Relaxed structures from a DFT study of Mo on Al's site in Al2O3 (R-3c)

They can include metastable forms and reference structures, such as a clean host or a free molecule. Learned potentials proposed many of the starting structures, and made any amorphous part.

A periodic cell (Al31MoO48, charge -1, net moment 2 μB), relaxed in DD-RSH-CAM:
80
Lattice="-4.7595 -8.2436 0 -9.5189 0 0 -4.7595 -2.7479 -8.6638" pbc="T T T"
Al -14.276 -8.245 -8.423
Al -9.515 -8.229 -8.436
Al -11.881 -4.131 -8.438
Al -7.15 -4.13 -8.436
O -13.398 -9.597 -7.577
O -8.471 -9.456 -7.647
O -11.17 -8.35 -7.586
O -15.884 -8.326 -7.578
O -13.544 -6.809 -7.579
O -8.784 -6.738 -7.592
O -10.958 -5.51 -7.592
O -6.216 -5.502 -7.586
O -13.464 -4.422 -7.646
O -8.805 -4.24 -7.591
O -11.162 -2.635 -7.588
O -6.607 -2.613 -7.642
Al -11.897 -6.87 -6.743
Al -7.135 -6.872 -6.742
Mo -4.757 -2.752 -6.666
Al -9.517 -2.748 -6.742
Al -16.635 -9.6 -6.273
Al -11.925 -9.607 -6.27
Al -14.273 -5.523 -6.272
Al -9.517 -5.497 -6.268
O -14.983 -9.729 -5.411
O -12.64 -8.117 -5.411
O -7.868 -8.125 -5.411
O -15.207 -6.892 -5.411
O -10.445 -6.853 -5.414
O -12.616 -5.614 -5.412
O -7.877 -5.625 -5.414
O -10.229 -4.016 -5.415
O -8.067 -2.755 -5.41
O -10.364 -9.614 -5.309
O -5.529 -4.176 -5.306
O -12.658 -2.706 -5.312
Al -14.277 -8.245 -4.566
Al -9.525 -8.215 -4.559
Al -11.867 -4.132 -4.558
Al -7.161 -4.146 -4.558
Al -11.905 -6.868 -4.097
Al -7.135 -6.88 -4.096
Al -4.761 -2.75 -4.13
Al -9.51 -2.743 -4.096
O -8.796 -6.978 -3.259
O -11.16 -5.378 -3.259
O -8.594 -4.133 -3.26
O -3.822 -4.112 -3.253
O -6.406 -2.876 -3.252
O -4.044 -1.257 -3.252
O -10.988 -8.216 -3.213
O -6.211 -8.25 -3.248
O -13.553 -6.982 -3.248
O -6.427 -5.411 -3.212
O -11.135 -2.862 -3.213
O -8.787 -1.256 -3.248
Al -9.517 -5.497 -2.405
Al -4.746 -5.49 -2.416
Al -7.137 -1.388 -2.416
Al -2.389 -1.369 -2.415
Al -14.276 -8.245 -1.9
Al -9.534 -8.246 -1.936
Al -11.888 -4.107 -1.936
Al -7.127 -4.138 -1.935
O -12.622 -8.366 -1.078
O -7.891 -8.359 -1.128
O -10.248 -6.752 -1.091
O -5.481 -6.756 -1.076
O -12.806 -5.474 -1.13
O -8.066 -5.504 -1.09
O -10.236 -4.239 -1.091
O -5.477 -4.237 -1.088
O -7.852 -2.661 -1.131
O -3.11 -2.632 -1.088
O -10.446 -1.373 -1.076
O -5.683 -1.382 -1.088
Al -7.158 -6.884 -0.25
Al -11.898 -6.846 -0.252
Al -9.492 -2.762 -0.251
Al -4.757 -2.75 -0.24

A periodic cell (Al31MoO48, charge -2, net moment 1 μB), relaxed in DD-RSH-CAM:
80
Lattice="-4.7595 -8.2436 0 -9.5189 0 0 -4.7595 -2.7479 -8.6638" pbc="T T T"
Al -14.274 -8.23 -8.443
Al -9.524 -8.154 -8.439
Al -7.183 -4.158 -8.433
Al -11.829 -4.125 -8.425
O -8.438 -9.377 -7.68
O -13.426 -4.465 -7.681
O -6.691 -2.603 -7.679
O -13.415 -9.568 -7.607
O -15.866 -8.303 -7.608
O -11.17 -8.334 -7.581
O -13.539 -6.816 -7.608
O -8.771 -6.704 -7.606
O -10.945 -5.512 -7.606
O -6.215 -5.506 -7.587
O -8.822 -4.225 -7.605
O -11.144 -2.612 -7.585
Mo -4.773 -2.717 -6.799
Al -11.909 -6.867 -6.74
Al -7.118 -6.867 -6.741
Al -9.511 -2.713 -6.742
Al -16.639 -9.595 -6.262
Al -11.901 -9.602 -6.252
Al -14.276 -5.497 -6.271
Al -9.513 -5.48 -6.284
O -7.892 -8.103 -5.469
O -12.595 -5.576 -5.472
O -8.054 -2.769 -5.467
O -14.99 -9.727 -5.435
O -12.619 -8.104 -5.435
O -15.21 -6.86 -5.437
O -10.433 -6.839 -5.431
O -7.873 -5.598 -5.433
O -10.232 -4.005 -5.433
O -10.326 -9.628 -5.316
O -5.505 -4.101 -5.342
O -12.714 -2.709 -5.346
Al -9.519 -8.206 -4.578
Al -11.875 -4.11 -4.583
Al -7.141 -4.123 -4.58
Al -14.272 -8.228 -4.401
Al -7.132 -6.865 -4.128
Al -11.903 -6.849 -4.127
Al -9.503 -2.727 -4.126
Al -4.755 -2.725 -4.127
O -6.298 -8.234 -3.374
O -13.506 -6.885 -3.374
O -8.734 -1.319 -3.373
O -8.805 -6.956 -3.288
O -11.149 -5.351 -3.288
O -8.586 -4.129 -3.288
O -3.82 -4.095 -3.265
O -6.401 -2.861 -3.261
O -4.038 -1.239 -3.261
O -10.991 -8.203 -3.222
O -6.413 -5.394 -3.23
O -11.137 -2.837 -3.229
Al -4.718 -5.563 -2.458
Al -7.223 -1.349 -2.454
Al -2.321 -1.284 -2.456
Al -9.514 -5.48 -2.44
Al -9.536 -8.252 -1.969
Al -11.904 -4.076 -1.972
Al -7.104 -4.112 -1.97
O -7.894 -8.335 -1.159
O -12.797 -5.457 -1.156
O -7.854 -2.652 -1.157
O -10.232 -6.737 -1.115
O -8.066 -5.475 -1.114
O -10.242 -4.233 -1.115
O -5.472 -4.216 -1.092
O -3.113 -2.616 -1.091
O -5.68 -1.37 -1.091
O -12.568 -8.341 -1.025
O -5.509 -6.702 -1.025
O -10.464 -1.408 -1.027
Al -14.27 -8.236 -0.588
Al -4.755 -2.731 -0.267
Al -11.84 -6.78 -0.246
Al -7.23 -6.849 -0.245
Al -9.472 -2.819 -0.245

A periodic cell (Al31MoO48, charge -3), relaxed in DD-RSH-CAM:
80
Lattice="-4.7595 -8.2436 0 -9.5189 0 0 -4.7595 -2.7479 -8.6638" pbc="T T T"
Al -14.273 -8.229 -8.453
Al -9.542 -8.183 -8.417
Al -7.158 -4.152 -8.415
Al -11.844 -4.103 -8.413
O -8.392 -9.314 -7.679
O -13.399 -4.537 -7.675
O -6.752 -2.589 -7.677
O -13.434 -9.563 -7.62
O -15.848 -8.286 -7.622
O -11.191 -8.317 -7.589
O -13.538 -6.835 -7.621
O -8.776 -6.704 -7.603
O -10.945 -5.506 -7.603
O -6.217 -5.516 -7.588
O -8.821 -4.226 -7.603
O -11.133 -2.606 -7.588
Mo -4.753 -2.732 -6.819
Al -11.927 -6.863 -6.746
Al -7.11 -6.881 -6.746
Al -9.504 -2.698 -6.746
Al -16.687 -9.628 -6.268
Al -11.856 -9.619 -6.267
Al -9.514 -5.481 -6.287
Al -14.277 -5.441 -6.267
O -7.888 -8.101 -5.464
O -12.595 -5.583 -5.463
O -8.059 -2.762 -5.464
O -15 -9.724 -5.441
O -12.616 -8.113 -5.441
O -15.203 -6.853 -5.441
O -10.433 -6.839 -5.429
O -7.878 -5.6 -5.428
O -10.23 -4.007 -5.429
O -10.321 -9.615 -5.293
O -5.531 -4.115 -5.295
O -12.686 -2.717 -5.293
Al -9.513 -8.204 -4.573
Al -11.871 -4.122 -4.573
Al -7.156 -4.119 -4.574
Al -14.273 -8.229 -4.416
Al -4.753 -2.733 -4.151
Al -11.906 -6.859 -4.134
Al -7.124 -6.864 -4.134
Al -9.509 -2.72 -4.134
O -6.293 -8.235 -3.376
O -13.509 -6.892 -3.376
O -8.739 -1.314 -3.375
O -8.801 -6.954 -3.292
O -11.147 -5.359 -3.293
O -8.592 -4.127 -3.293
O -3.822 -4.101 -3.256
O -6.404 -2.856 -3.255
O -4.035 -1.241 -3.256
O -10.989 -8.201 -3.22
O -6.421 -5.397 -3.22
O -11.13 -2.843 -3.219
Al -4.718 -5.569 -2.45
Al -9.513 -5.481 -2.442
Al -7.228 -1.346 -2.449
Al -2.315 -1.284 -2.449
Al -9.536 -8.258 -1.97
Al -11.908 -4.072 -1.969
Al -7.098 -4.11 -1.97
O -7.892 -8.329 -1.174
O -12.79 -5.46 -1.175
O -7.859 -2.653 -1.174
O -10.232 -6.737 -1.128
O -8.067 -5.475 -1.128
O -10.241 -4.232 -1.128
O -5.474 -4.215 -1.086
O -3.112 -2.617 -1.086
O -5.678 -1.369 -1.086
O -12.562 -8.339 -1.048
O -5.515 -6.692 -1.048
O -10.465 -1.412 -1.047
Al -14.273 -8.228 -0.533
Al -4.754 -2.731 -0.262
Al -11.839 -6.771 -0.248
Al -7.233 -6.849 -0.247
Al -9.469 -2.822 -0.247

A periodic cell (Al31MoO48, charge -4, net moment 1 μB), relaxed in DD-RSH-CAM:
80
Lattice="-4.7595 -8.2436 0 -9.5189 0 0 -4.7595 -2.7479 -8.6638" pbc="T T T"
Al -9.501 -8.28 -8.489
Al -11.885 -4.123 -8.479
Al -7.159 -4.124 -8.451
Al -14.289 -8.217 -8.39
O -11.209 -8.298 -7.658
O -6.31 -5.57 -7.733
O -13.45 -4.323 -7.747
O -6.66 -2.567 -7.716
O -13.447 -9.579 -7.556
O -8.491 -9.515 -7.616
O -15.904 -8.353 -7.583
O -13.558 -6.767 -7.569
O -8.804 -6.747 -7.605
O -10.961 -5.495 -7.615
O -8.816 -4.228 -7.595
O -11.158 -2.649 -7.613
Al -7.113 -6.873 -6.766
Al -11.927 -6.834 -6.77
Al -9.543 -2.723 -6.734
Mo -4.918 -2.907 -6.536
Al -16.695 -9.618 -6.285
Al -11.938 -9.565 -6.345
Al -9.495 -5.487 -6.279
Al -14.292 -5.342 -5.957
O -10.386 -9.453 -5.478
O -15.231 -6.955 -5.465
O -15.02 -9.738 -5.431
O -12.663 -8.088 -5.432
O -7.887 -8.107 -5.424
O -10.444 -6.818 -5.433
O -12.559 -5.593 -5.385
O -7.828 -5.581 -5.445
O -10.214 -4.024 -5.416
O -8.112 -2.704 -5.439
O -12.634 -2.725 -5.338
Al -6.761 -3.968 -5.134
Al -14.312 -8.269 -4.595
Al -9.539 -8.218 -4.608
Al -11.824 -4.094 -4.515
O -5.394 -4.878 -4.315
Al -11.909 -6.866 -4.107
Al -7.169 -6.825 -4.074
Al -4.753 -2.872 -4.058
Al -9.441 -2.8 -4.077
O -6.217 -8.283 -3.282
O -13.569 -6.987 -3.261
O -8.87 -7.004 -3.29
O -8.783 -1.26 -3.273
O -4.061 -1.28 -3.29
O -11.016 -8.236 -3.243
O -11.155 -5.402 -3.246
O -8.68 -4.148 -3.171
O -6.423 -2.868 -3.235
O -11.082 -2.849 -3.218
O -3.661 -4.039 -3.143
O -6.684 -5.758 -2.758
Al -4.891 -5.43 -2.656
Al -9.543 -5.509 -2.374
Al -7.15 -1.41 -2.43
Al -2.386 -1.382 -2.441
Al -9.557 -8.25 -1.979
Al -7.217 -4.173 -2.023
Al -14.278 -8.236 -1.913
Al -11.89 -4.121 -1.872
O -7.912 -8.339 -1.183
O -12.607 -8.361 -1.128
O -10.285 -6.785 -1.106
O -12.789 -5.485 -1.081
O -10.273 -4.247 -1.058
O -5.483 -4.241 -1.147
O -7.862 -2.667 -1.14
O -3.139 -2.598 -1.106
O -10.461 -1.367 -1.1
O -5.681 -1.384 -1.105
O -5.426 -6.837 -0.986
O -8.185 -5.49 -0.995
Al -7.148 -6.853 -0.342
Al -4.777 -2.779 -0.266
Al -11.914 -6.857 -0.241
Al -9.511 -2.758 -0.168

A periodic cell (Al31MoO48, charge -5), relaxed in DD-RSH-CAM:
80
Lattice="-4.7595 -8.2436 0 -9.5189 0 0 -4.7595 -2.7479 -8.6638" pbc="T T T"
Al -11.738 -4.124 -8.554
Al -9.537 -8.202 -8.524
Al -14.287 -8.181 -8.432
O -13.391 -4.181 -7.998
Al -6.867 -4.15 -7.86
O -6.312 -5.804 -7.794
O -11.516 -10.635 -7.74
O -8.519 -9.611 -7.731
O -11.199 -8.213 -7.654
O -13.497 -9.511 -7.582
O -15.919 -8.398 -7.626
O -8.8 -6.754 -7.635
O -13.527 -6.712 -7.631
O -10.916 -5.463 -7.642
O -8.727 -4.231 -7.569
O -11.122 -2.658 -7.625
Al -7.134 -6.959 -6.752
Al -11.92 -6.79 -6.787
Al -9.52 -2.686 -6.753
Mo -4.997 -2.961 -6.626
Al -11.964 -9.482 -6.377
Al -16.691 -9.69 -6.296
Al -9.489 -5.486 -6.302
Al -14.344 -5.387 -5.88
O -15.051 -9.755 -5.46
O -10.415 -9.523 -5.468
O -7.946 -8.17 -5.545
O -12.667 -8.05 -5.477
O -10.443 -6.821 -5.472
O -12.552 -5.551 -5.462
O -7.846 -5.617 -5.451
O -8.132 -2.681 -5.5
O -15.255 -6.951 -5.449
O -10.212 -4.026 -5.44
O -12.71 -2.783 -5.36
Al -6.864 -3.941 -5.082
Al -9.557 -8.245 -4.647
Al -11.813 -4.098 -4.529
Al -14.334 -8.263 -4.416
O -5.411 -4.747 -4.325
Al -11.919 -6.852 -4.16
Al -7.178 -6.877 -4.065
Al -9.462 -2.774 -4.124
Al -4.726 -2.846 -4.075
O -6.348 -8.322 -3.417
O -8.888 -6.98 -3.372
O -13.534 -6.883 -3.419
O -8.751 -1.315 -3.412
O -11.027 -8.219 -3.279
O -11.131 -5.393 -3.3
O -8.622 -4.149 -3.259
O -6.423 -2.83 -3.303
O -4.091 -1.268 -3.338
O -3.64 -4.055 -3.189
O -11.063 -2.841 -3.222
O -6.633 -5.774 -2.786
Al -4.834 -5.482 -2.692
Al -7.242 -1.36 -2.519
Al -9.525 -5.491 -2.443
Al -2.322 -1.298 -2.33
Al -9.546 -8.248 -2.05
Al -7.165 -4.152 -2.074
Al -11.884 -4.074 -1.913
O -7.935 -8.226 -1.307
O -10.253 -6.758 -1.166
O -5.455 -4.215 -1.183
O -7.831 -2.655 -1.214
O -3.124 -2.606 -1.195
O -12.516 -8.305 -1.133
O -12.772 -5.463 -1.105
O -10.239 -4.25 -1.129
O -5.616 -1.371 -1.123
O -8.168 -5.438 -1.048
O -10.483 -1.365 -0.953
O -5.431 -6.815 -0.92
Al -14.15 -8.309 -0.396
Al -7.202 -6.837 -0.448
Al -11.835 -6.798 -0.297
Al -4.653 -2.734 -0.313
Al -9.488 -2.802 -0.215
